Crystal record: Ag3TaSb2O9 (P-3m1)

This crystal was modelled from NaTaO3 (Pm-3m) by replacing 66.7% of the Ta by Sb in an ordered pattern, then replacing Na by Ag.

We optimised the atoms and lattice with plane-wave LDA in Quantum ESPRESSO, keeping the symmetry. We then ran the hybrid PBE0@PBE (GPAW) on the result. For comparison we relaxed it with the machine-learned potential MACE-MPA-0+D3(BJ).

Computing times, on virtual CPUs of a shared server
Method | k-points | One run
LDA (Quantum ESPRESSO) | 5×5×4 | 3.1 min on 6 CPUs
r2SCAN (VASP) | 5×5×4 | not given
PBE0@PBE (GPAW) | 3×3×2 | not given
MACE-MPA-0+D3(BJ) | n/a | under 1 s on 1 CPU
One run is the wall time to compute the 15-atom cell from scratch, at fixed geometry with those k-points, plus any analysis of its bands, orbitals and charges, which differs between methods.

A machine-learned potential finds that this structure, once disturbed, distorts and gains at least 23 meV per atom.

Property | LDA | PBE0@PBE | MACE-MPA-0+D3(BJ)
Band gap (eV) | 1.27 | 3.89 | n/a
Formation energy (eV/atom) | −1.449 | n/a | −1.439
Volume per atom (Å³) | 11.82 | n/a | 12.57
Bulk modulus (GPa) | n/a | n/a | 169

In LDA the gap is indirect; the valence edge is mainly O p and Ag d. Local-orbital PBE in the program SIESTA disagrees on the band gap, giving 0.18 eV.

At 0 K, MACE-MPA-0+D3(BJ) finds it unstable, with imaginary vibration at the zone centre (down to 133i cm⁻¹).

{"space_group": "P-3m1 (No. 164)", "abc_angstrom": [5.51, 5.51, 6.745], "angles": [90, 90, 120], "sites": [["O", "6i", 0.3333, 0.1667, 0.1662], ["O", "3f", 0, 0.5, 0.5], ["Ag", "2d", 0.3333, 0.6667, 0.1684], ["Ag", "1b", 0, 0, 0.5], ["Sb", "2d", 0.6667, 0.3333, 0.3326], ["Ta", "1a", 0, 0, 0]]}